Relaxed structures: AlAsSe

In AlAsSe, every As atom was replaced by P or Sb. Each began in the structure of AlAsSe, and the atoms and the lattice relaxed within its symmetry.

AlAsSe (P21/m), relaxed in r2SCAN+D3(BJ) (VASP):
{"group": "P2_1/m", "cell": {"a": 6.36, "b": 3.713, "c": 7.068, "beta": 108.51}, "sites": [["Al", "2e", 0.1044, 0.75, 0.6841], ["As", "2e", 0.1411, 0.75, 0.036], ["Se", "2e", 0.2688, 0.25, 0.5608]]}

AlAsSe (P21/m), relaxed in LDA (GPAW):
{"group": "P2_1/m", "cell": {"a": 6.247, "b": 3.679, "c": 6.912, "beta": 109.66}, "sites": [["Al", "2e", 0.1097, 0.75, 0.6898], ["As", "2e", 0.1452, 0.75, 0.0493], ["Se", "2e", 0.2759, 0.25, 0.5615]]}

AlPSe (P21/m), relaxed in rev-vdW-DF2 (VASP):
{"group": "P2_1/m", "cell": {"a": 6.402, "b": 3.601, "c": 6.959, "beta": 111.01}, "sites": [["Al", "2e", 0.1033, 0.75, 0.6935], ["P", "2e", 0.1269, 0.75, 0.0375], ["Se", "2e", 0.2786, 0.25, 0.5725]]}

AlPSe (P21/m), relaxed in LDA (GPAW):
{"group": "P2_1/m", "cell": {"a": 6.281, "b": 3.547, "c": 6.822, "beta": 110.51}, "sites": [["Al", "2e", 0.1039, 0.75, 0.6935], ["P", "2e", 0.1276, 0.75, 0.0409], ["Se", "2e", 0.2803, 0.25, 0.5687]]}

AlPSe (P21/m), relaxed in HSE06+D3 (VASP):
{"group": "P2_1/m", "cell": {"a": 6.529, "b": 3.565, "c": 6.986, "beta": 110.49}, "sites": [["Al", "2e", 0.0967, 0.75, 0.6904], ["P", "2e", 0.1204, 0.75, 0.0303], ["Se", "2e", 0.2693, 0.25, 0.5732]]}

AlSbSe (P21/m), relaxed in r2SCAN+D3(BJ) (VASP):
{"group": "P2_1/m", "cell": {"a": 6.26, "b": 3.911, "c": 7.432, "beta": 105.06}, "sites": [["Al", "2e", 0.1144, 0.75, 0.6677], ["Sb", "2e", 0.1711, 0.75, 0.0325], ["Se", "2e", 0.261, 0.25, 0.5381]]}

AlSbSe (P21/m), relaxed in LDA (GPAW):
{"group": "P2_1/m", "cell": {"a": 6.106, "b": 3.867, "c": 7.231, "beta": 106.11}, "sites": [["Al", "2e", 0.1196, 0.75, 0.6738], ["Sb", "2e", 0.1751, 0.75, 0.0466], ["Se", "2e", 0.2693, 0.25, 0.5388]]}

AlSbSe (P21/m), held on the lattice of AlAsSe, relaxed in r2SCAN+D3(BJ) (VASP):
{"group": "P2_1/m", "cell": {"a": 6.361, "b": 3.713, "c": 7.067, "beta": 108.53}, "sites": [["Al", "2e", 0.1203, 0.75, 0.6783], ["Sb", "2e", 0.1764, 0.75, 0.0587], ["Se", "2e", 0.266, 0.25, 0.5404]]}

AlSbSe (P21/m), held on the lattice of AlAsSe, relaxed in rev-vdW-DF2 (VASP):
{"group": "P2_1/m", "cell": {"a": 6.357, "b": 3.739, "c": 7.08, "beta": 109.61}, "sites": [["Al", "2e", 0.1252, 0.75, 0.6838], ["Sb", "2e", 0.1802, 0.75, 0.068], ["Se", "2e", 0.2698, 0.25, 0.5416]]}

AlSbSe (P21/m), held on the lattice of AlAsSe, relaxed in LDA (GPAW):
{"group": "P2_1/m", "cell": {"a": 6.247, "b": 3.679, "c": 6.912, "beta": 109.66}, "sites": [["Al", "2e", 0.1242, 0.75, 0.6862], ["Sb", "2e", 0.179, 0.75, 0.0736], ["Se", "2e", 0.2725, 0.25, 0.5434]]}

AlSbSe (P21/m), held on the lattice of AlAsSe, relaxed in HSE06+D3 (VASP):
{"group": "P2_1/m", "cell": {"a": 6.481, "b": 3.702, "c": 7.1, "beta": 108.81}, "sites": [["Al", "2e", 0.1167, 0.75, 0.6795], ["Sb", "2e", 0.1721, 0.75, 0.0586], ["Se", "2e", 0.2621, 0.25, 0.5426]]}
